Relaxed structures: TaNbP2

In TaNbP2, a fraction x of the P atoms was replaced by N. Every composition used one cell of 8 atoms with 4 of these sites, and the atoms and the lattice relaxed.

TaNbP2 (C2), relaxed in PBEsol (VASP):
{"group": "C2", "cell": {"a": 4.689, "b": 11.275, "c": 3.31, "beta": 134.88}, "sites": [["Nb", "2b", 0, 0.2501, 0.5], ["P", "2a", 0, 0.0825, 0], ["P", "2b", 0, 0.8326, 0.5], ["Ta", "2a", 0, 0.5, 0]]}
